Relaxed structures: Ba2OTe

In Ba2OTe, every Ba atom was replaced by Ca or Sr. Each began in the structure of Ba2OTe, and the atoms and the lattice relaxed within its symmetry.

Ca2OTe (P4/nmm), relaxed in r2SCAN:
{"group": "P4/nmm", "origin": 2, "cell": {"a": 4.505, "c": 9.034}, "sites": [["Ca", "2a", 0.25, 0.75, 0], ["Ca", "2c", 0.25, 0.25, 0.6754], ["O", "2c", 0.25, 0.25, 0.9224], ["Te", "2c", 0.25, 0.25, 0.3141]]}

Ca2OTe (P4/nmm), relaxed in PBEsol:
{"group": "P4/nmm", "origin": 2, "cell": {"a": 4.467, "c": 8.918}, "sites": [["Ca", "2a", 0.25, 0.75, 0], ["Ca", "2c", 0.25, 0.25, 0.6743], ["O", "2c", 0.25, 0.25, 0.9221], ["Te", "2c", 0.25, 0.25, 0.3132]]}

Ca2OTe (P4/nmm), relaxed in r2SCAN+D4:
{"group": "P4/nmm", "origin": 2, "cell": {"a": 4.493, "c": 9.0}, "sites": [["Ca", "2a", 0.25, 0.75, 0], ["Ca", "2c", 0.25, 0.25, 0.6748], ["O", "2c", 0.25, 0.25, 0.9222], ["Te", "2c", 0.25, 0.25, 0.314]]}

Sr2OTe (P4/nmm), relaxed in PBEsol:
{"group": "P4/nmm", "origin": 2, "cell": {"a": 4.733, "c": 9.401}, "sites": [["O", "2c", 0.25, 0.25, 0.9171], ["Sr", "2a", 0.25, 0.75, 0], ["Sr", "2c", 0.25, 0.25, 0.669], ["Te", "2c", 0.25, 0.25, 0.3066]]}

Sr2OTe (P4/nmm), relaxed in r2SCAN+D4:
{"group": "P4/nmm", "origin": 2, "cell": {"a": 4.77, "c": 9.493}, "sites": [["O", "2c", 0.25, 0.25, 0.9175], ["Sr", "2a", 0.25, 0.75, 0], ["Sr", "2c", 0.25, 0.25, 0.6695], ["Te", "2c", 0.25, 0.25, 0.3079]]}

Sr2OTe (P4/nmm), held on the lattice of Ba2OTe, relaxed in r2SCAN:
{"group": "P4/nmm", "origin": 2, "cell": {"a": 5.071, "c": 10.062}, "sites": [["O", "2c", 0.25, 0.25, 0.9222], ["Sr", "2a", 0.25, 0.75, 0], ["Sr", "2c", 0.25, 0.25, 0.6858], ["Te", "2c", 0.25, 0.25, 0.3036]]}

Sr2OTe (P4/nmm), held on the lattice of Ba2OTe, relaxed in PBEsol:
{"group": "P4/nmm", "origin": 2, "cell": {"a": 4.998, "c": 9.912}, "sites": [["O", "2c", 0.25, 0.25, 0.9219], ["Sr", "2a", 0.25, 0.75, 0], ["Sr", "2c", 0.25, 0.25, 0.6842], ["Te", "2c", 0.25, 0.25, 0.3033]]}

Sr2OTe (P4/nmm), held on the lattice of Ba2OTe, relaxed in r2SCAN+D4:
{"group": "P4/nmm", "origin": 2, "cell": {"a": 5.056, "c": 10.023}, "sites": [["O", "2c", 0.25, 0.25, 0.922], ["Sr", "2a", 0.25, 0.75, 0], ["Sr", "2c", 0.25, 0.25, 0.6846], ["Te", "2c", 0.25, 0.25, 0.3044]]}
